Relaxed structures: ScNb3Re2

In ScNb3Re2, one Sc atom in 6 was replaced by Mg, Ti or Zr. All runs used one cell of 36 atoms, in which the atoms and the lattice relaxed.

ScNb3Re2 (Cm), relaxed in PBE:
{"group": "Cm", "cell": {"a": 9.307, "b": 5.3, "c": 5.475, "beta": 126.02}, "sites": [["Nb", "2a", 0.0059, 0.5, 0.506], ["Nb", "2a", 0.1244, 0, 0.874], ["Nb", "2a", 0.1245, 0, 0.3748], ["Re", "4b", 0.374, 0.2503, 0.874], ["Sc", "2a", 0.2473, 0.5, 0.2472]]}

Mg substituting for Sc in ScNb3Re2 (Cm), 1 in 6, relaxed in PBE:
36
Lattice="-2.7351 -7.9456 -3.7589 2.7351 -7.9456 3.7589 -5.4685 0 7.5166" pbc="T T T"
Nb -1.366 -10.584 -0.947
Nb -1.366 -5.307 -0.947
Nb -2.728 -7.946 -0.048
Re -0.002 -14.566 0.949
Re -0.003 -11.904 0.942
Re 0 -9.263 0.944
Re 0 -6.628 0.944
Re -0.003 -3.987 0.942
Re -0.002 -1.325 0.949
Sc -2.734 -10.593 1.898
Sc -2.734 -5.299 1.898
Nb -1.362 -13.241 2.822
Nb -6.829 -7.946 2.837
Nb -4.109 -7.946 2.838
Nb -1.373 -7.946 2.827
Nb 1.375 -7.946 2.826
Nb -1.362 -2.65 2.822
Nb -5.47 -10.605 3.71
Nb 0.001 -10.595 3.72
Nb -5.47 -5.286 3.71
Nb 0.001 -5.297 3.72
Re -2.734 -14.569 4.706
Re -2.732 -11.927 4.709
Re -2.733 -9.268 4.71
Re -2.733 -6.623 4.71
Re -2.732 -3.965 4.709
Re -2.734 -1.322 4.706
Sc -5.47 -13.24 5.656
Mg -5.469 -7.946 5.658
Sc 0.001 -7.946 5.662
Sc -5.47 -2.651 5.656
Nb -4.104 -10.584 6.574
Nb -1.37 -10.595 6.583
Nb -4.104 -5.307 6.574
Nb -1.37 -5.296 6.583
Nb -2.74 -7.946 7.471

Ti substituting for Sc in ScNb3Re2 (Cm), 1 in 6, relaxed in PBE:
36
Lattice="-2.7327 -7.939 -3.757 2.7327 -7.939 3.757 -5.4644 0 7.5133" pbc="T T T"
Nb -1.361 -10.569 -0.944
Nb -1.361 -5.309 -0.944
Nb -2.72 -7.939 -0.046
Re 0.009 -14.556 0.949
Re 0.002 -11.902 0.944
Re 0.001 -9.258 0.94
Re 0.001 -6.621 0.94
Re 0.002 -3.976 0.944
Re 0.009 -1.322 0.949
Sc -2.732 -10.583 1.898
Sc -2.732 -5.295 1.898
Nb -1.361 -13.233 2.82
Nb -6.816 -7.939 2.841
Nb -4.113 -7.939 2.84
Nb -1.368 -7.939 2.824
Nb 1.369 -7.939 2.824
Nb -1.361 -2.645 2.82
Nb -5.467 -10.578 3.717
Nb 0.002 -10.585 3.705
Nb -5.467 -5.3 3.717
Nb 0.002 -5.293 3.705
Re -2.733 -14.556 4.705
Re -2.734 -11.909 4.703
Re -2.742 -9.26 4.706
Re -2.742 -6.618 4.706
Re -2.734 -3.969 4.703
Re -2.733 -1.323 4.705
Sc -5.464 -13.233 5.655
Ti -5.465 -7.939 5.673
Sc 0.001 -7.939 5.654
Sc -5.464 -2.645 5.655
Nb -4.103 -10.57 6.569
Nb -1.37 -10.585 6.577
Nb -4.103 -5.308 6.569
Nb -1.37 -5.293 6.577
Nb -2.745 -7.939 7.468

Zr substituting for Sc in ScNb3Re2 (Cm), 1 in 6, relaxed in PBE:
36
Lattice="-2.738 -7.9543 -3.7652 2.738 -7.9543 3.7652 -5.4753 0 7.5297" pbc="T T T"
Nb -1.372 -10.61 -0.933
Nb -1.372 -5.298 -0.933
Nb -2.748 -7.954 -0.038
Re 0.001 -14.584 0.948
Re 0.001 -1.325 0.948
Re 0.001 -11.933 0.951
Re 0 -9.287 0.953
Re 0 -6.622 0.953
Re 0.001 -3.975 0.951
Sc -2.739 -10.606 1.904
Sc -2.739 -5.302 1.904
Nb -1.367 -13.258 2.828
Nb -6.841 -7.954 2.824
Nb -4.109 -7.954 2.824
Nb -1.366 -7.954 2.826
Nb 1.366 -7.954 2.826
Nb -1.367 -2.65 2.828
Nb -5.476 -10.606 3.716
Nb -0.001 -10.603 3.716
Nb -5.476 -5.302 3.716
Nb -0.001 -5.305 3.716
Re -2.738 -14.58 4.713
Re -2.738 -11.93 4.712
Re -2.738 -9.281 4.711
Re -2.738 -6.628 4.711
Re -2.738 -3.978 4.712
Re -2.738 -1.329 4.713
Sc -5.473 -13.259 5.668
Zr -5.475 -7.954 5.676
Sc 0 -7.954 5.665
Sc -5.473 -2.649 5.668
Nb -4.103 -10.61 6.595
Nb -1.37 -10.605 6.591
Nb -4.103 -5.298 6.595
Nb -1.37 -5.304 6.591
Nb -2.728 -7.954 7.492
